Relaxed structures: HfZrTaS6

Sheets with different numbers of layers were taken from layered HfZrTaS6, stacked as in the bulk. Each sheet stands free in vacuum, and its atoms and in-plane lattice relaxed.

HfZrTaS6 (Cm), relaxed in rev-vdW-DF2 (VASP):
{"group": "Cm", "cell": {"a": 13.196, "b": 3.521, "c": 8.453, "beta": 105.92}, "sites": [["Hf", "2a", 0.4994, 0.5, 0.9978], ["S", "2a", 0.0241, 0, 0.3061], ["S", "2a", 0.14, 0.5, 0.0229], ["S", "2a", 0.1969, 0.5, 0.6495], ["S", "2a", 0.3133, 0, 0.3678], ["S", "2a", 0.3565, 0, 0.9673], ["S", "2a", 0.4696, 0.5, 0.6867], ["Ta", "2a", 0.3326, 0, 0.6658], ["Zr", "2a", 0.1678, 0.5, 0.3361]]}

A sheet of HfZrTaS6 (Cm), 1 layer, relaxed in r2SCAN+D3(BJ) (VASP):
9
Lattice="9.4095 -0.0004 0 -0.6667 3.4793 0 0 0 16.0175" pbc="T T F"
S 4.127 0.791 6.519
S 0.65 1.928 6.529
S 6.662 3.08 6.567
Ta 6.04 1.157 8.018
Zr 2.711 2.323 8.015
Hf 8.729 3.476 8.002
S 1.992 0.382 9.497
S 8.012 1.535 9.471
S 4.791 2.722 9.481

A sheet of HfZrTaS6 (Cm), 1 layer, relaxed in rev-vdW-DF2 (VASP):
9
Lattice="9.3629 -0.0012 0 -0.6638 3.4637 0 0 0 16.0175" pbc="T T F"
S 4.101 0.786 6.502
S 0.649 1.92 6.509
S 6.628 3.066 6.546
Ta 6.01 1.152 8.017
Zr 2.698 2.312 8.012
Hf 8.686 3.46 8.005
S 1.988 0.381 9.516
S 7.971 1.528 9.493
S 4.765 2.709 9.499

A sheet of HfZrTaS6 (Cm), 2 layers, relaxed in r2SCAN+D3(BJ) (VASP):
18
Lattice="9.401 0.0004 0 -0.6659 3.4747 0 0 0 21.853" pbc="T T F"
S 4.127 0.791 6.487
S 0.647 1.925 6.492
S 6.652 3.076 6.537
Ta 6.034 1.156 7.996
Zr 2.708 2.32 7.979
Hf 8.717 3.472 7.964
S 8.004 1.534 9.439
S 1.987 0.381 9.459
S 4.778 2.717 9.454
S 3.963 0.759 12.425
S 0.753 1.945 12.39
S 6.688 3.083 12.404
Zr 0.009 0.002 13.891
Hf 6.02 1.154 13.874
Ta 2.668 2.312 13.873
S 2.09 0.4 15.345
S 4.633 2.689 15.339
S 8.023 1.537 15.373

A sheet of HfZrTaS6 (Cm), 2 layers, relaxed in rev-vdW-DF2 (VASP):
18
Lattice="9.3572 -0.0008 0 -0.6632 3.4607 0 0 0 21.853" pbc="T T F"
S 4.106 0.787 6.49
S 0.647 1.918 6.495
S 6.621 3.063 6.54
Ta 6.008 1.151 8.021
Zr 2.698 2.311 7.996
Hf 8.677 3.457 7.99
S 1.985 0.38 9.501
S 7.968 1.527 9.487
S 4.752 2.705 9.499
S 0.742 1.936 12.346
S 3.943 0.756 12.378
S 6.657 3.07 12.36
Ta 2.653 2.302 13.847
Zr 0.009 0.002 13.866
Hf 5.99 1.148 13.856
S 2.078 0.398 15.34
S 4.607 2.677 15.338
S 7.99 1.531 15.369
